Trigonal CaMgTeSO8 from first principles

This crystal was derived from CaMgS2O8 (P-3m1) by replacing 50% of the S by Te in an ordered pattern.

How was it computed?
VASP relaxed the cell in r2SCAN, with PBE PAW potentials (O, Mg, S, Ca_sv, Te), a 520 eV cutoff, Gaussian smearing of 0.02 eV. That geometry also served for the hybrid HSE06 (VASP). A copy was also relaxed with PBEsol (VASP).

Computing times, on virtual CPUs of a shared Intel Xeon server
Method | k-points | One run
r2SCAN (VASP) | 6×6×4 | not given
PBEsol (VASP) | 6×6×4 | not given
rSCAN (GPAW) | 6×6×4 | 12 min on 4 CPUs
HSE06 (VASP) | 3×3×2 | not given
DD-r2SCANH (VASP) | 3×3×2 | not given
HSE06+BSE (VASP) | 5×5×4 | not given
One run is the wall time to compute the 12-atom cell from scratch, at fixed geometry with those k-points, plus any analysis of its bands, orbitals and charges, which differs between methods. One run of DD-r2SCANH (VASP) leaves out the run for its permittivity. The time of a method with +BSE in its name includes its semilocal bands and screening, but not the run whose gap it borrows.

A machine-learned potential finds that this structure, once disturbed, distorts and gains at least 38 meV per atom. Spin-orbit coupling is left out of the properties listed below, though the crystal holds Te. The formation energy's elemental references include the S8 molecule.

Where are the atoms?
Trigonal, P3m1 (No. 156), with a = 5.429 Å, c = 6.541 Å
O 1b (1/3, 2/3, 0.943), 1c (2/3, 1/3, 0.006), 3d (0.1517, 0.3035, 0.302), 3d (0.3665, 0.1832, 0.708)
Mg 1a (0, 0, 0.518)
Te 1b (1/3, 2/3, 0.218)
S 1c (2/3, 1/3, 0.781)
Ca 1a (0, 0, 0.003)

What is known of its stability?
At 0 K, r2SCAN finds a vibration that is very soft or unstable.

What does the calculation predict?
Band gap (eV): r2SCAN gives 3.45, HSE06 gives 4.68, PBEsol gives 2.51
Formation energy (eV/atom): r2SCAN gives −1.935, PBEsol gives −1.822
Volume per atom (Å³): r2SCAN gives 13.92, PBEsol gives 13.98
Harmonic-mean electron mass (m_e): r2SCAN gives 0.587, PBEsol gives 0.540
Long-wavelength refractive index: PBEsol gives 1.72

In r2SCAN the gap is direct; the valence edge is mainly O p; the conduction edge is mainly O p and Te s. The hybrid DD-r2SCANH in the program VASP disagrees on the band gap, giving 6.83 eV. Excitons were added by the Bethe-Salpeter equation (HSE06+BSE, in VASP), on r2SCAN bands moved rigidly to the gap of HSE06. In tests, such excitons' binding energies lay 10 to 90% above those of published calculations. The ions are held still. In a polar crystal their screening weakens the real binding, at times severalfold if it is well under 1 eV. The equation's k-mesh and limited bands can put its refractive index 5% off, or 10% near the absorption edge. HSE06's gap is often 1 to 3 eV too narrow in a wide-gap crystal, and about 1 eV in a thin film, which puts the excitons too low by as much, and an index up to 15% too high. In HSE06+BSE, the lowest direct exciton's binding energy is 1.91 eV, the lowest bright exciton's energy is 3.59 eV and the mean refractive index at 589 nm is 1.76. The binding energy counts from the smallest direct gap, and that exciton is dark or weak.